Crystal record: Zr4S7Se (Cm)

Zr4S7Se was built from Mo4S7Se (Cm; itself made from MoS2 by substitution) by replacing Mo by Zr.

Method
VASP relaxed the cell in r2SCAN+D3(BJ), with PBE PAW potentials (S, Se, Zr_sv), a 450 eV cutoff, Gaussian smearing of 0.1 eV. A copy was also relaxed with PBE+D3(BJ) (VASP).

Computing times, on virtual CPUs of a shared server
Method | k-points | One run
r2SCAN+D3(BJ) (VASP) | 9×6×9 | 4.1 min on 16 CPUs
PBE+D3(BJ) (VASP) | 9×6×9 | 2.9 min on 8 CPUs
r2SCAN+rVV10 (VASP) | 9×6×9 | 11 min on 8 CPUs
One run is the wall time to compute the 12-atom cell from scratch, at fixed geometry with those k-points, plus any analysis of its bands, orbitals and charges, which differs between methods.

The formation energy's elemental references include the S8 molecule.

Properties
Property | r2SCAN+D3(BJ) | PBE+D3(BJ)
Band gap (eV) | 0.42 | 0.09
Formation energy (eV/atom) | −1.625 | −1.442
Volume per atom (Å³) | 22.98 | 22.09

In r2SCAN+D3(BJ) the gap is indirect; the valence edge is mainly S p; the conduction edge is mainly Zr d.

Structure
The crystal is monoclinic (Cm). Its primitive cell in extended XYZ format, in Å:
12
Lattice="0 -3.5805 0 -6.1971 0 -0.0052 -3.1045 1.7902 -12.4328" pbc="T T T"
S -5.206 -1.79 -7.78
S -7.275 -1.79 -4.612
S -5.132 -1.79 -10.902
S -0.986 -1.79 -1.498
S -4.086 0 -4.691
S -8.321 0 -10.929
S -4.179 0 -1.58
Se -2.018 0 -7.683
Zr -5.164 -1.79 -3.235
Zr -7.223 -1.79 -9.506
Zr -2.065 0 -2.956
Zr -4.156 0 -9.256